Relaxed structures: ZrTiSi4

In ZrTiSi4, one Si atom in 24 (next to 9 Si, 2 Ti and 3 Zr) was replaced by Al or In. All runs used one cell of 36 atoms, in which the atoms and the lattice relaxed.

Al substituting for Si (next to 9 Si, 2 Ti and 3 Zr) in ZrTiSi4 (F222), 1 in 24, relaxed in PBEsol (VASP):
36
Lattice="0 8.4263 0 7.4006 0 4.3889 7.3949 0 -4.3792" pbc="T T T"
Si 8.645 0.734 -2.169
Ti 6.163 2.094 -2.188
Ti 11.094 2.119 -2.179
Si 3.71 3.429 -2.177
Si 8.617 3.429 -2.199
Si 6.163 4.995 -2.188
Si 11.071 5.013 -2.165
Ti 8.6 6.303 -2.245
Si 6.163 7.631 -2.188
Ti 3.727 6.303 -2.131
Zr 2.466 0.005 0.002
Zr 7.369 0.021 0.007
Zr 12.358 0.021 0.006
Si 9.864 1.335 0.006
Si 0.009 1.364 0.002
Si 4.923 1.364 0.001
Si 2.466 2.861 0.002
Si 7.385 2.862 0
Si 12.342 2.862 0.013
Zr 9.864 4.139 0.006
Zr 4.934 4.227 0.013
Si 2.466 5.581 0.002
Si 7.441 5.592 -0.006
Si 12.286 5.592 0.019
Al 9.864 7.031 0.006
Si 4.935 7.077 0.022
Si 11.082 0.734 2.182
Si 6.166 0.793 2.196
Ti 8.633 2.119 2.192
Si 6.166 3.443 2.196
Si 8.656 5.013 2.178
Ti 6.166 6.31 2.196
Si 3.717 7.668 2.182
Si 8.615 7.668 2.21
Zr 7.399 4.227 4.379
Si 7.397 7.077 4.37

In substituting for Si (next to 9 Si, 2 Ti and 3 Zr) in ZrTiSi4 (F222), 1 in 24, relaxed in PBEsol (VASP):
36
Lattice="0 8.4648 0 7.4345 0 4.3968 7.4325 0 -4.3932" pbc="T T T"
Ti 8.618 6.308 -2.285
Si 8.685 0.739 -2.183
Ti 6.194 2.098 -2.196
Ti 11.15 2.128 -2.187
Si 3.725 3.437 -2.187
Si 8.664 3.437 -2.205
Si 6.194 5.005 -2.196
Si 11.131 5.032 -2.179
Si 6.194 7.664 -2.196
Ti 3.77 6.308 -2.107
Zr 7.386 0.039 0.005
Zr 12.436 0.039 0
Si 0.017 1.372 0.007
Si 4.939 1.372 -0.005
Si 9.911 1.397 0.002
Si 2.478 2.864 0.001
Si 7.42 2.88 -0.006
Si 12.402 2.88 0.011
Zr 4.952 4.239 0.008
Zr 9.911 4.157 0.002
Si 2.478 5.608 0.001
Si 7.438 5.583 -0.015
Si 12.384 5.583 0.019
Si 4.977 7.093 0.006
In 9.911 7.077 0.002
Si 14.845 7.093 -0.001
Zr 2.478 8.462 0.001
Si 3.83 7.736 2.125
Si 11.138 0.739 2.188
Si 6.195 0.83 2.199
Ti 8.673 2.128 2.192
Si 6.195 3.463 2.199
Si 8.691 5.032 2.184
Ti 6.195 6.333 2.199
Si 8.56 7.736 2.273
Zr 7.438 4.239 4.39
